Ta3NbRu2 (Amm2)

Ta3NbRu2 was modelled from Ta2Ru (I4/mmm) by replacing 25% of the Ta by Nb in an ordered pattern.

How was it computed?
The DFT code relaxed the cell in r2SCAN, with the DFT code's soft PAW datasets, plane waves to 500 eV, Gaussian smearing of 0.1 eV. A copy was also relaxed with the hybrid HSE06, PBEsol and the machine-learned potential MACE-MPA-0.

Computing times, on virtual CPUs of a shared AMD EPYC server
Method | k-points | One run
r2SCAN | 8×9×9 | 88 s on 1 CPU
PBEsol | 8×9×9 | 52 s on 1 CPU
r2SCAN+D3(BJ)-ATM+SOC | 8×9×9 | 1.9 min on 2 CPUs
HSE06 | 7×7×7 | 60 s on 4 CPUs
MACE-MPA-0 | n/a | under 1 s on 1 CPU
One run is the wall time to compute the 6-atom cell from scratch, at fixed geometry with those k-points, plus any analysis of its bands, orbitals and charges, which differs between methods.

HSE06 tends to make a metal's bands too wide and its moments too large, so a GGA is often nearer to measurement. The density of states is a broadened average over interpolated bands, and can be 20% or more from the value at the Fermi level itself. A review of the runs doubts the density of states, as the average over energy may be far from the value at the Fermi level itself, and can even change the other way.

Where are the atoms?
The crystal is orthorhombic (Amm2). Its primitive cell in extended XYZ format, in Å:
6
Lattice="-3.1877 3.1877 0 -3.185 -3.185 0 1.5925 1.5925 4.8723" pbc="T T T"
Ru -1.593 -1.593 4.867
Ru -3.186 0.001 0.02
Nb 0 0 3.254
Ta -3.186 0.001 3.307
Ta -1.594 1.594 1.599
Ta -1.593 -1.593 1.571

What is known of its stability?
At 0 K, PBEsol finds no imaginary vibration at the zone centre.

What does the calculation predict?
Property | r2SCAN | HSE06 | PBEsol | MACE-MPA-0
Formation energy (eV/atom) | −0.307 | −0.412 | −0.250 | −0.282
Volume per atom (Å³) | 16.49 | 16.38 | 16.20 | 16.62
Bulk modulus (GPa) | 244 | 254 | 248 | 263
Density of states within 0.4 eV of E_F (states/eV per atom) | 0.79 | 0.59 | 0.81 | n/a
Shear modulus (GPa) | 75 | 95 | 71 | 74
Debye temperature from elasticity (K) | 305 | 341 | 294 | 303

It has no band gap in r2SCAN, and the states at the Fermi level are mainly Ta d and Ru d. It has none in HSE06 either.